Relaxed structures: Hf5C3N2

One point defect at a time was put into Hf5C3N2: C vacancy (site 2 of 2); Hf vacancy (next to 6 N). The perfect cell has 30 atoms. Its lattice was held, and the atoms relaxed.

Hf5C3N2 (R-3m), relaxed in r2SCAN:
{"group": "R-3m", "cell": {"a": 3.254, "c": 39.797}, "sites": [["C", "3a", 0, 0, 0], ["C", "6c", 0, 0, 0.4017], ["Hf", "3b", 0, 0, 0.5], ["Hf", "6c", 0, 0, 0.0995], ["Hf", "6c", 0, 0, 0.3001], ["N", "6c", 0, 0, 0.1985]]}

Hf5C3N2 (started in R-3m), relaxed in PBE (doubtful: it relaxed to a cell whose proportions differ from the given one's by over 8%):
{"group": "C2/m", "cell": {"a": 5.656, "b": 3.266, "c": 13.443, "beta": 98.06}, "sites": [["C", "2d", 0, 0.5, 0.5], ["C", "4i", 0.0985, 0, 0.2955], ["Hf", "2a", 0, 0, 0], ["Hf", "4i", 0.0995, 0.5, 0.7986], ["Hf", "4i", 0.1999, 0, 0.5996], ["N", "4i", 0.1986, 0.5, 0.096]]}

A neutral C vacancy (site 2 of 2) in Hf5C3N2 (R-3m), 30-atom cell, relaxed in r2SCAN:
{"group": "C2/m", "cell": {"a": 5.636, "b": 9.763, "c": 13.398, "beta": 98.06}, "sites": [["C", "4h", 0, 0.1668, 0.5], ["C", "4i", 0.0979, 0, 0.2968], ["C", "8j", 0.0994, 0.3329, 0.2968], ["Hf", "2a", 0, 0, 0], ["Hf", "4g", 0, 0.3346, 0], ["Hf", "4i", 0.0986, 0.5, 0.7968], ["Hf", "4i", 0.1867, 0, 0.6039], ["Hf", "8j", 0.1002, 0.1665, 0.8006], ["Hf", "8j", 0.2089, 0.3259, 0.6039], ["N", "4i", 0.1976, 0.5, 0.0948], ["N", "8j", 0.1984, 0.1664, 0.0945]]}

A neutral C vacancy (site 2 of 2) in Hf5C3N2 (R-3m), 30-atom cell, relaxed in PBE (doubtful: it relaxed to a cell whose proportions differ from the given one's by over 8%):
{"group": "C2/m", "cell": {"a": 5.656, "b": 9.797, "c": 13.443, "beta": 98.06}, "sites": [["C", "4h", 0, 0.1667, 0.5], ["C", "4i", 0.0981, 0, 0.2972], ["C", "8j", 0.0995, 0.3329, 0.2972], ["Hf", "2a", 0, 0, 0], ["Hf", "4g", 0, 0.3345, 0], ["Hf", "4i", 0.0987, 0.5, 0.7969], ["Hf", "4i", 0.1869, 0, 0.6039], ["Hf", "8j", 0.1002, 0.1666, 0.8007], ["Hf", "8j", 0.2087, 0.326, 0.6039], ["N", "4i", 0.1978, 0.5, 0.0952], ["N", "8j", 0.1985, 0.1664, 0.095]]}

A neutral Hf vacancy (next to 6 N) in Hf5C3N2 (R-3m), 30-atom cell, relaxed in r2SCAN:
{"group": "C2/m", "cell": {"a": 5.636, "b": 9.763, "c": 13.398, "beta": 98.06}, "sites": [["C", "2d", 0, 0.5, 0.5], ["C", "4h", 0, 0.1665, 0.5], ["C", "4i", 0.0981, 0, 0.2939], ["C", "8j", 0.0982, 0.3333, 0.2949], ["Hf", "4g", 0, 0.3333, 0], ["Hf", "4i", 0.1049, 0.5, 0.8014], ["Hf", "4i", 0.2018, 0, 0.5998], ["Hf", "8j", 0.0983, 0.1644, 0.8014], ["Hf", "8j", 0.1991, 0.3324, 0.6002], ["N", "4i", 0.1718, 0.5, 0.0995], ["N", "8j", 0.2138, 0.1807, 0.0994]]}

A neutral Hf vacancy (next to 6 N) in Hf5C3N2 (R-3m), 30-atom cell, relaxed in PBE (doubtful: it relaxed to a cell whose proportions differ from the given one's by over 8%):
{"group": "C2/m", "cell": {"a": 5.656, "b": 9.797, "c": 13.443, "beta": 98.06}, "sites": [["C", "2d", 0, 0.5, 0.5], ["C", "4h", 0, 0.1664, 0.5], ["C", "4i", 0.0983, 0, 0.2945], ["C", "8j", 0.0983, 0.3333, 0.2953], ["Hf", "4g", 0, 0.3333, 0], ["Hf", "4i", 0.1049, 0.5, 0.8013], ["Hf", "4i", 0.2017, 0, 0.5998], ["Hf", "8j", 0.0983, 0.1644, 0.8013], ["Hf", "8j", 0.1992, 0.3324, 0.6002], ["N", "4i", 0.1734, 0.5, 0.0995], ["N", "8j", 0.213, 0.1799, 0.0995]]}
